Relaxed structures: CuWO4

In CuWO4, one W atom in 4 was replaced by Cr or Ni. All runs used one cell of 24 atoms, in which the atoms and the lattice relaxed.

CuWO4 (P-1), spin-polarized, not the ground state, relaxed in r2SCAN+rVV10:
{"group": "P-1", "cell": {"a": 4.671, "b": 4.859, "c": 5.817, "alpha": 88.17, "beta": 83.15, "gamma": 87.57}, "sites": [["Cu", "2i", 0.0048, 0.2464, 0.3432], ["O", "2i", 0.2358, 0.9055, 0.3816], ["O", "2i", 0.2471, 0.4278, 0.645], ["O", "2i", 0.281, 0.945, 0.9082], ["O", "2i", 0.2829, 0.4292, 0.1186], ["W", "2i", 0.4796, 0.2539, 0.8263]]}

CuWO4 (P-1), spin-polarized, not the ground state, relaxed in HSEsol:
{"group": "P-1", "cell": {"a": 4.695, "b": 4.832, "c": 5.83, "alpha": 87.88, "beta": 82.06, "gamma": 87.06}, "sites": [["Cu", "2i", 0.0059, 0.2465, 0.3438], ["O", "2i", 0.2339, 0.9026, 0.38], ["O", "2i", 0.2502, 0.4294, 0.6511], ["O", "2i", 0.2851, 0.9476, 0.9116], ["O", "2i", 0.2863, 0.4292, 0.1205], ["W", "2i", 0.4794, 0.255, 0.8282]]}

Cr substituting for W in CuWO4 (P-1), 1 in 4, spin-polarized, not the ground state, relaxed in r2SCAN:
24
Lattice="-4.4589 4.8234 -0.052 4.898 4.8355 0.0163 3.908 -0.1053 -5.7178" pbc="T T T"
O 2.867 4.958 -5.258
O 7.652 5.021 -5.092
O 5.651 6.781 -5.07
O 5.421 1.994 -5.037
W 1.98 3.435 -4.768
W 6.703 3.577 -4.727
Cu -0.187 5.942 -3.785
Cu 4.441 5.941 -3.771
O 3.172 2.711 -3.666
O 3.356 7.511 -3.723
O 0.815 4.28 -3.587
O 5.474 4.316 -3.51
O -1.139 5.253 -2.21
O 3.477 5.325 -2.119
O 0.98 2.032 -2.038
Cu -0.168 3.571 -2.024
O 1.278 6.802 -2.015
Cu 4.544 3.616 -1.949
Cr 2.341 6.048 -1.052
W -2.345 6.014 -1.015
O -1.341 2.704 -0.74
O -1.07 7.614 -0.735
O -3.27 4.526 -0.617
O 1.534 4.673 -0.538

Cr substituting for W in CuWO4 (P-1), 1 in 4, spin-polarized, not the ground state, relaxed in PBEsol (doubtful):
24
Lattice="-4.41 4.7962 -0.021 4.8801 4.842 0.053 3.8764 -0.1312 -5.7301" pbc="T T T"
O 2.868 4.926 -5.247
O 7.601 5.015 -5.11
O 5.377 1.978 -5.024
O 5.623 6.74 -5.03
W 1.945 3.406 -4.77
W 6.638 3.567 -4.726
O 3.142 2.673 -3.668
Cu -0.175 5.914 -3.748
Cu 4.423 5.936 -3.736
O 3.354 7.482 -3.677
O 0.804 4.255 -3.561
O 5.433 4.315 -3.494
O -1.115 5.21 -2.185
O 3.512 5.299 -2.085
O 0.971 2.035 -2.011
Cu -0.168 3.538 -2.005
O 1.311 6.784 -1.983
Cu 4.584 3.588 -1.886
W -2.283 5.997 -0.959
Cr 2.373 6.018 -1.003
O -1.334 2.693 -0.728
O -1.028 7.569 -0.677
O -3.233 4.504 -0.559
O 1.534 4.642 -0.503

Cr substituting for W in CuWO4 (P-1), 1 in 4, spin-polarized, not the ground state, relaxed in r2SCAN+rVV10:
24
Lattice="-4.4276 4.847 0.0056 4.8019 4.8016 -0.0577 3.9358 -0.123 -5.7146" pbc="T T T"
O 2.885 4.961 -5.22
O 7.58 5.004 -5.17
O 5.392 1.965 -5.077
O 5.588 6.745 -5.112
W 6.634 3.553 -4.775
W 1.991 3.421 -4.738
Cu 4.374 5.916 -3.816
Cu -0.157 5.942 -3.745
O 3.331 7.517 -3.721
O 3.191 2.705 -3.627
O 0.842 4.282 -3.56
O 5.424 4.296 -3.552
O -1.123 5.248 -2.176
O 3.417 5.308 -2.16
O 0.969 2.008 -2.065
O 1.237 6.77 -2.058
Cu -0.125 3.584 -1.97
Cu 4.493 3.584 -1.993
Cr 2.297 6.009 -1.092
W -2.321 6.012 -0.987
O -1.311 2.719 -0.698
O -1.079 7.608 -0.71
O -3.263 4.522 -0.583
O 1.455 4.625 -0.596

Cr substituting for W in CuWO4 (P-1), 1 in 4, spin-polarized, not the ground state, relaxed in HSEsol:
24
Lattice="-4.4619 4.7629 -0.0987 4.919 4.7915 0.0644 3.8596 -0.0954 -5.6705" pbc="T T T"
O 2.814 4.911 -5.258
O 5.397 1.989 -4.967
O 7.625 4.963 -5.008
O 5.644 6.712 -5.003
W 1.939 3.41 -4.757
W 6.688 3.532 -4.644
Cu -0.25 5.873 -3.819
O 3.12 2.695 -3.67
Cu 4.441 5.877 -3.721
O 3.326 7.416 -3.698
O 0.767 4.23 -3.593
O 5.459 4.263 -3.447
O -1.156 5.208 -2.229
Cu -0.212 3.521 -2.057
O 3.48 5.281 -2.061
O 0.978 2.024 -1.996
Cu 4.544 3.6 -1.888
O 1.316 6.734 -1.946
W -2.352 5.955 -1.04
Cr 2.352 5.993 -1.012
O -1.362 2.661 -0.763
O -1.078 7.53 -0.752
O -3.258 4.477 -0.637
O 1.576 4.652 -0.491

Ni substituting for W in CuWO4 (P-1), 1 in 4, spin-polarized, not the ground state, relaxed in PBEsol (doubtful):
24
Lattice="-4.3066 4.8113 0.1168 4.7989 4.8923 0.0018 3.9161 -0.1773 -5.7209" pbc="T T T"
O 7.499 5.065 -5.248
O 5.375 1.973 -5.055
O 2.958 4.893 -5.12
O 5.552 6.77 -5.008
W 6.482 3.618 -4.799
W 1.993 3.362 -4.706
Cu 4.378 5.982 -3.663
O 3.189 2.617 -3.614
O 3.373 7.539 -3.649
O 0.887 4.223 -3.473
O 5.392 4.375 -3.467
Cu 0.097 5.972 -3.492
O 3.45 5.191 -2.184
O -1.004 5.186 -2.08
O 0.988 2.009 -2.027
O 1.284 6.874 -2.02
Cu 4.558 3.613 -1.875
Cu -0.016 3.568 -1.846
W -2.12 6.019 -0.848
Ni 2.452 6.08 -0.839
O -1.261 2.737 -0.668
O -0.921 7.561 -0.561
O 1.458 4.537 -0.541
O -3.144 4.553 -0.442
